Relaxed structures: CaAu2Si2

In CaAu2Si2, every Au atom was replaced by Cu or Zn. Each began in the structure of CaAu2Si2, and the atoms and the lattice relaxed within its symmetry.

CaAu2Si2 (I4/mmm), relaxed in r2SCAN (VASP):
{"group": "I4/mmm", "cell": {"a": 4.334, "c": 10.042}, "sites": [["Au", "4d", 0, 0.5, 0.25], ["Ca", "2a", 0, 0, 0], ["Si", "4e", 0, 0, 0.3849]]}

CaAu2Si2 (I4/mmm), relaxed in PBEsol (GPAW):
{"group": "I4/mmm", "cell": {"a": 4.322, "c": 10.003}, "sites": [["Au", "4d", 0, 0.5, 0.25], ["Ca", "2a", 0, 0, 0], ["Si", "4e", 0, 0, 0.3845]]}

CaCu2Si2 (I4/mmm), relaxed in r2SCAN (VASP):
{"group": "I4/mmm", "cell": {"a": 4.045, "c": 9.836}, "sites": [["Ca", "2a", 0, 0, 0], ["Cu", "4d", 0, 0.5, 0.25], ["Si", "4e", 0, 0, 0.3793]]}

CaZn2Si2 (I4/mmm), relaxed in PBEsol (GPAW):
{"group": "I4/mmm", "cell": {"a": 4.183, "c": 10.062}, "sites": [["Ca", "2a", 0, 0, 0], ["Si", "4e", 0, 0, 0.3839], ["Zn", "4d", 0, 0.5, 0.25]]}

CaZn2Si2 (I4/mmm), held on the lattice of CaAu2Si2, relaxed in r2SCAN (VASP):
{"group": "I4/mmm", "cell": {"a": 4.334, "c": 10.04}, "sites": [["Ca", "2a", 0, 0, 0], ["Si", "4e", 0, 0, 0.3828], ["Zn", "4d", 0, 0.5, 0.25]]}

CaZn2Si2 (I4/mmm), held on the lattice of CaAu2Si2, relaxed in PBEsol (GPAW):
{"group": "I4/mmm", "cell": {"a": 4.323, "c": 10.003}, "sites": [["Ca", "2a", 0, 0, 0], ["Si", "4e", 0, 0, 0.3821], ["Zn", "4d", 0, 0.5, 0.25]]}
